Zr4Co7Ge6 (Im-3m)

The starting structure is Materials Project mp-18135.

VASP relaxed the atoms and the lattice in PBE, with PBE PAW potentials (Co, Ge_d, Zr_sv), a 520 eV cutoff, Gaussian smearing of 0.1 eV and 5×5×5 k-points along the computed cell's own vectors. The spins are collinear and spin–orbit coupling is left out, so no moment has an orbital part. An atom's moment is the part within a sphere round it, so the atoms' moments needn't add up to the cell's.

Computing times, on virtual CPUs of a shared Intel Xeon server
Method | k-points | Work | Runs | Total CPU time
PBE (VASP) | 5×5×5 | 1 cell of 17 atoms, relaxed | 4 | 2 h
A total includes any relaxation, mostly from another method's geometry, and further runs for band edges, spin states, other properties or references, whose cells and meshes can differ.

The PBE formation energy is against the pure elements, each relaxed by the same method, and has no fitted corrections. In a test on known compounds, such values lay typically 0.05 eV per atom from measured enthalpies, and over 0.18 in one case of ten. It doesn't show whether the crystal is stable against other compounds.

The crystal is cubic, Im-3m (No. 229), with a = 7.883 Å. These and the sites are of the conventional cell, and the computed one has 17 atoms.

Element | Site | Position | Spin moment in PBE (μB)
Co | 2a | 0, 0, 0 | 0.00
Co | 12d | 0, 1/4, 1/2 | 0.00
Ge | 12e | 0, 0, 0.3189 | 0.00
Zr | 8c | 1/4, 1/4, 1/4 | 0.00

Property | Method and value
Net spin moment of the 17-atom cell | PBE gives 0.00 μB
Formation energy | PBE gives −0.611 eV/atom
Volume | PBE gives 14.41 Å³ per atom

In PBE the state given has no atom with a moment of 0.1 μB or more, and no gap or one of under 0.1 eV. Its spins started with sizes of 2.5 μB on Co. The crystal was first relaxed from a start with parallel spins, and two other patterns of signs were then tried at that geometry. Both ended with much the same moments as the first. An order that wasn't tried may lie lower. The relaxation kept the symmetry of the atoms and their starting spins. Any distortions of under 0.02 Å were then averaged out.